Crystal record: CsScO2 (R-3m)

CsScO2 was built from CsLaO2 (R-3m) by replacing La by Sc.

We optimised the atoms and lattice with plane-wave r2SCAN in VASP, keeping the symmetry. We then ran the hybrid HSE06 (VASP) on the result. For comparison we relaxed it with PBEsol (VASP).

Computing times, on virtual CPUs of a shared AMD EPYC server
Method | k-points | One run
r2SCAN (VASP) | 8×8×8 | 2.1 min on 1 CPU
PBEsol (VASP) | 8×8×8 | 43 s on 1 CPU
LAK (VASP) | 8×8×8 | 3.2 min on 1 CPU
HSE06 (VASP) | 5×5×5 | 5.9 min on 8 CPUs
One run is the wall time to compute the 4-atom cell from scratch, at fixed geometry with those k-points, plus any analysis of its bands, orbitals and charges, which differs between methods.

For the thermal conductivity, force constants were fitted to randomly displaced supercells, with k-meshes of their own, for the phonons' Boltzmann equation with three-phonon, four-phonon and isotope scattering. The crystal is perfect, ordered and at its 0 K volume, and conduction and scattering by electrons are left out. With r2SCAN or PBEsol, half of about 90 measured crystals came within a fifth and nine in ten within a factor of 2, not counting the softest and most anharmonic, for which no value is given. Heat that tunnels between modes is added, by Wigner's formula. Where no program gave Born charges under r2SCAN, PBEsol's were used, which in eleven tests changed a value by up to 4%. Where vibrations are sensitive to thermal motion, as here, PBEsol has typically come out a sixth too low. A learned potential lacks long-range dipole forces, and is typically 10 to 25% from DFT.

The crystal is trigonal (R-3m). Its primitive cell in fractional coordinates:
a, b, c = 3.344, 3.344, 6.998 Å; α, β, γ = 103.82°, 90°, 60°
O 0.2187 0.5626 0.3439
O 0.7813 0.4374 0.6561
Cs 0 0 0
Sc 0.5 0 0.5

Property | Method and value
Band gap (eV) | r2SCAN gives 2.68, HSE06 gives 3.60, PBEsol gives 2.13
Formation energy (eV/atom) | r2SCAN gives −2.828, PBEsol gives −2.674
Volume per atom (Å³) | r2SCAN gives 16.28, PBEsol gives 15.79
Mean lattice thermal conductivity at 300 K (W/(m K)) | r2SCAN gives 6.18, PBEsol gives 5.51

In r2SCAN the gap is indirect; the valence edge is mainly O p; the conduction edge is mainly Cs d and Sc d.

At 0 K, r2SCAN finds no imaginary vibration at the zone centre.